Relaxed structures: Si3C2Ge

Films of Si3C2Ge with (100) faces were cut to different thicknesses. Each has the bulk's composition, and bare surfaces. Indices refer to the conventional cell of the ordered crystal (Imm2). The in-plane lattice was held at the bulk's, and all atoms relaxed.

The (100) surface of Si3C2Ge (Imm2), 4.8 Å film, relaxed in PBEsol (VASP):
18
Lattice="4.8173 0 0 0 10.1314 0 0 0 16.2054" pbc="T T F"
Ge 2.262 5.066 5.86
Si 3.181 0 6.638
C 2.568 1.695 6.555
C 2.568 8.436 6.555
Si 3.514 3.238 6.785
Si 3.514 6.893 6.785
Ge 0.188 0 8.103
Si 1.474 1.962 8.103
C 0.132 3.366 8.103
Si 1.129 5.066 8.103
C 0.132 6.766 8.103
Si 1.474 8.169 8.103
Si 3.514 3.238 9.421
Si 3.514 6.893 9.421
Si 3.181 0 9.567
C 2.568 1.695 9.65
C 2.568 8.436 9.65
Ge 2.262 5.066 10.345

The (100) surface of Si3C2Ge (Imm2), 6.4 Å film, relaxed in PBEsol (VASP):
24
Lattice="4.8173 0 0 0 10.1314 0 0 0 17.8081" pbc="T T F"
Ge 2.305 5.066 5.896
Si 3.206 0 6.637
C 2.553 1.683 6.633
C 2.553 8.449 6.633
Si 3.501 3.201 6.836
Si 3.501 6.93 6.836
Si 0.947 5.066 7.981
Ge 0.139 0 8.06
Si 1.401 1.935 8.061
C 0.085 3.338 8.074
C 0.085 6.794 8.074
Si 1.401 8.196 8.061
C 2.493 1.728 9.735
Si 3.81 3.131 9.748
Ge 2.548 5.066 9.748
Si 3.81 7.001 9.748
C 2.493 8.403 9.735
Si 3.356 0 9.827
Si 1.092 1.865 10.972
Si 1.092 8.267 10.972
C 0.145 3.383 11.175
Si 0.797 5.066 11.171
C 0.145 6.748 11.175
Ge 4.713 0 11.912

The (100) surface of Si3C2Ge (Imm2), 8.0 Å film, relaxed in PBEsol (VASP):
30
Lattice="4.8173 0 0 0 10.1314 0 0 0 19.4108" pbc="T T F"
Ge 2.336 5.066 5.747
C 2.529 1.693 6.625
C 2.529 8.439 6.625
Si 3.153 0 6.69
Si 3.479 3.213 6.803
Si 3.479 6.918 6.803
Si 1.006 5.066 7.867
Ge 0.153 0 8.052
Si 1.395 1.961 8.086
C 0.077 3.363 8.069
C 0.077 6.769 8.069
Si 1.395 8.171 8.086
Si 3.213 0 9.705
C 2.455 1.799 9.705
Si 3.83 3.191 9.705
Ge 2.422 5.066 9.705
Si 3.83 6.94 9.705
C 2.455 8.333 9.705
Si 1.395 1.961 11.325
C 0.077 3.363 11.341
C 0.077 6.769 11.341
Si 1.395 8.171 11.325
Ge 0.153 0 11.359
Si 1.006 5.066 11.544
Si 3.479 3.213 12.608
Si 3.479 6.918 12.608
Si 3.153 0 12.721
C 2.529 1.693 12.786
C 2.529 8.439 12.786
Ge 2.336 5.066 13.664

The (100) surface of Si3C2Ge (Imm2), 9.6 Å film, relaxed in PBEsol (VASP):
36
Lattice="4.8173 0 0 0 10.1314 0 0 0 21.0135" pbc="T T F"
Ge 2.307 5.066 5.794
C 2.527 1.696 6.632
C 2.527 8.435 6.632
Si 3.166 0 6.659
Si 3.46 3.217 6.828
Si 3.46 6.915 6.828
Si 0.981 5.066 7.894
Ge 0.177 0 7.976
Si 1.386 1.975 8.084
C 0.06 3.365 8.089
C 0.06 6.766 8.089
Si 1.386 8.156 8.084
Si 3.236 0 9.587
C 2.467 1.773 9.709
Si 3.815 3.159 9.724
Ge 2.445 5.066 9.718
Si 3.815 6.972 9.724
C 2.467 8.359 9.709
Ge 0.036 0 11.296
Si 1.406 1.906 11.29
C 0.059 3.293 11.305
C 0.059 6.838 11.305
Si 1.406 8.225 11.29
Si 0.827 5.066 11.427
C 2.469 1.701 12.924
Si 3.795 3.091 12.929
Si 3.795 7.041 12.929
C 2.469 8.431 12.924
Ge 2.586 5.066 13.037
Si 3.389 0 13.12
Si 1.052 1.849 14.185
Si 1.052 8.283 14.185
C 0.118 3.369 14.382
Si 0.757 5.066 14.355
C 0.118 6.762 14.382
Ge 4.716 0 15.22
